Magnetic moments of KMnP3O9 (P-6c2)

The starting structure is Materials Project mp-1211527.

Method
VASP relaxed the atoms and the lattice in PBE+U, with PBE PAW potentials (O, P, K_sv, Mn_pv), a 520 eV cutoff, Gaussian smearing of 0.05 eV, U = 3.9 eV on Mn d and 4×4×2 k-points along the computed cell's own vectors. r2SCAN was run once at that geometry, with no U, from the same starting spins. The spins are collinear and spin–orbit coupling is left out, so no moment has an orbital part. An atom's moment is the part within a sphere round it, so the atoms' moments needn't add up to the cell's. In a test, such moments on V to Ni lay typically 0.2 to 0.4 μB from measured ordered moments. In a test, a search of spin orders like the one below ended with antiparallel spins for three in four known antiferromagnets, and with parallel ones for seven in eight ferromagnets.

Computing times, on virtual CPUs of a shared Intel Xeon server
Method | k-points | Work | Runs | Total CPU time
PBE+U (VASP) | 4×4×2 | 1 cell of 28 atoms, relaxed | 4 | 58 min
r2SCAN (VASP) | 4×4×2 | 1 cell of 28 atoms, fixed geometry | 1 | 34 min
A total includes any relaxation, mostly from another method's geometry, and further runs for band edges, spin states, other properties or references, whose cells and meshes can differ.

The PBE+U formation energy is against the pure elements, each relaxed by the same method but with no U on Mn. It includes the fitted corrections of Wang et al. (2021) that the Materials Project uses: −0.687 eV for each O and −1.668 eV for each Mn. In a test on known compounds, such values lay typically 0.05 eV per atom from measured enthalpies, and over 0.18 in one case of ten. It doesn't show whether the crystal is stable against other compounds.

Structure
The crystal is hexagonal (P-6c2). Its 28-atom cell in extended XYZ format, in Å:
28
Lattice="6.8046 0 0 -3.4023 5.893 0 0 0 10.1359" pbc="T T T"
O 4.336 3.525 1.244
O 1.584 1.992 1.244
O 4.336 3.525 3.824
O 5.221 1.992 6.312
O 4.287 0.375 1.244
O 1.584 1.992 3.824
O 2.517 0.375 6.312
O 5.221 1.992 8.892
O 4.287 0.375 3.824
O 2.517 0.375 8.892
O 2.469 3.525 6.312
O 2.469 3.525 8.892
O -0.499 2.552 2.534
O 1.441 4.185 2.534
O -1.441 4.185 7.602
O -0.942 5.049 2.534
O 0.942 5.049 7.602
O 0.499 2.552 7.602
P 1.119 2.603 2.534
P 0.589 5.561 2.534
P -0.589 5.561 7.602
P -1.708 3.622 2.534
P 1.708 3.622 7.602
P -1.119 2.603 7.602
K 0 0 0
K 0 0 5.068
Mn 3.402 1.964 0
Mn 3.402 1.964 5.068

Spin moments in μB, in the same order of atoms:
PBE+U: 0.01 0.01 −0.01 −0.01 0.01 −0.01 −0.01 0.01 −0.01 0.01 −0.01 0.01 0.00 0.00 0.00 0.00 0.00 0.00 0.00 0.00 0.00 0.00 0.00 0.00 0.00 0.00 4.67 −4.67
r2SCAN: 0.02 0.02 −0.02 −0.02 0.02 −0.02 −0.02 0.02 −0.02 0.02 −0.02 0.02 0.00 0.00 0.00 0.00 0.00 0.00 0.00 0.00 0.00 0.00 0.00 0.00 0.00 0.00 4.61 −4.61

Results
Net spin moment of the 28-atom cell: PBE+U gives 0.00 μB, r2SCAN gives 0.00 μB
Formation energy: PBE+U gives −2.654 eV/atom
Volume: PBE+U gives 14.52 Å³ per atom

In PBE+U the state given has antiparallel spins that cancel, and a gap at the computed k-points. Its spins started with sizes of 5 μB on Mn. The crystal was first relaxed from a start with parallel spins, and one other pattern of signs was then tried at that geometry. That lay 2 meV per atom of Mn below the first state, so it was relaxed in its turn and is the one given. The first had parallel spins, with a net moment of 10.00 μB for this cell. So small a difference leaves the true order open. The relaxation kept the symmetry of the atoms and their starting spins. Any distortions of under 0.02 Å were then averaged out.